Relaxed structures: Ti2TaMo5

In Ti2TaMo5, every Mo atom was replaced by Nb or W. Each began in the structure of Ti2TaMo5, and the atoms and the lattice relaxed within its symmetry.

Ti2TaMo5 (P42/mmc), relaxed in N12 (VASP):
{"group": "P4_2/mmc", "cell": {"a": 6.297, "c": 6.306}, "sites": [["Mo", "2d", 0, 0.5, 0.5], ["Mo", "8n", 0.2487, 0.2487, 0.25], ["Ta", "2b", 0.5, 0.5, 0], ["Ti", "2a", 0, 0, 0], ["Ti", "2c", 0, 0.5, 0]]}

Ti2TaNb5 (P42/mmc), relaxed in PBEsol (Quantum ESPRESSO):
{"group": "P4_2/mmc", "cell": {"a": 6.5, "c": 6.508}, "sites": [["Nb", "2d", 0, 0.5, 0.5], ["Nb", "8n", 0.2506, 0.2506, 0.25], ["Ta", "2b", 0.5, 0.5, 0], ["Ti", "2a", 0, 0, 0], ["Ti", "2c", 0, 0.5, 0]]}

Ti2TaNb5 (P42/mmc), relaxed in N12 (VASP):
{"group": "P4_2/mmc", "cell": {"a": 6.519, "c": 6.534}, "sites": [["Nb", "2d", 0, 0.5, 0.5], ["Nb", "8n", 0.2503, 0.2503, 0.25], ["Ta", "2b", 0.5, 0.5, 0], ["Ti", "2a", 0, 0, 0], ["Ti", "2c", 0, 0.5, 0]]}

Ti2TaW5 (P42/mmc), relaxed in PBEsol (Quantum ESPRESSO):
{"group": "P4_2/mmc", "cell": {"a": 6.311, "c": 6.325}, "sites": [["Ta", "2b", 0.5, 0.5, 0], ["Ti", "2a", 0, 0, 0], ["Ti", "2c", 0, 0.5, 0], ["W", "2d", 0, 0.5, 0.5], ["W", "8n", 0.2484, 0.2484, 0.25]]}

Ti2TaW5 (P42/mmc), relaxed in N12 (VASP):
{"group": "P4_2/mmc", "cell": {"a": 6.324, "c": 6.337}, "sites": [["Ta", "2b", 0.5, 0.5, 0], ["Ti", "2a", 0, 0, 0], ["Ti", "2c", 0, 0.5, 0], ["W", "2d", 0, 0.5, 0.5], ["W", "8n", 0.2482, 0.2482, 0.25]]}

Ti2TaNb5 (P42/mmc), held on the lattice of Ti2TaMo5, relaxed in r2SCAN (VASP):
{"group": "P4_2/mmc", "cell": {"a": 6.335, "c": 6.344}, "sites": [["Nb", "2d", 0, 0.5, 0.5], ["Nb", "8n", 0.2492, 0.2492, 0.25], ["Ta", "2b", 0.5, 0.5, 0], ["Ti", "2a", 0, 0, 0], ["Ti", "2c", 0, 0.5, 0]]}

Ti2TaNb5 (P42/mmc), held on the lattice of Ti2TaMo5, relaxed in PBEsol (Quantum ESPRESSO):
{"group": "P4_2/mmc", "cell": {"a": 6.277, "c": 6.287}, "sites": [["Nb", "2d", 0, 0.5, 0.5], ["Nb", "8n", 0.2486, 0.2486, 0.25], ["Ta", "2b", 0.5, 0.5, 0], ["Ti", "2a", 0, 0, 0], ["Ti", "2c", 0, 0.5, 0]]}

Ti2TaNb5 (P42/mmc), held on the lattice of Ti2TaMo5, relaxed in N12 (VASP):
{"group": "P4_2/mmc", "cell": {"a": 6.297, "c": 6.306}, "sites": [["Nb", "2d", 0, 0.5, 0.5], ["Nb", "8n", 0.2484, 0.2484, 0.25], ["Ta", "2b", 0.5, 0.5, 0], ["Ti", "2a", 0, 0, 0], ["Ti", "2c", 0, 0.5, 0]]}
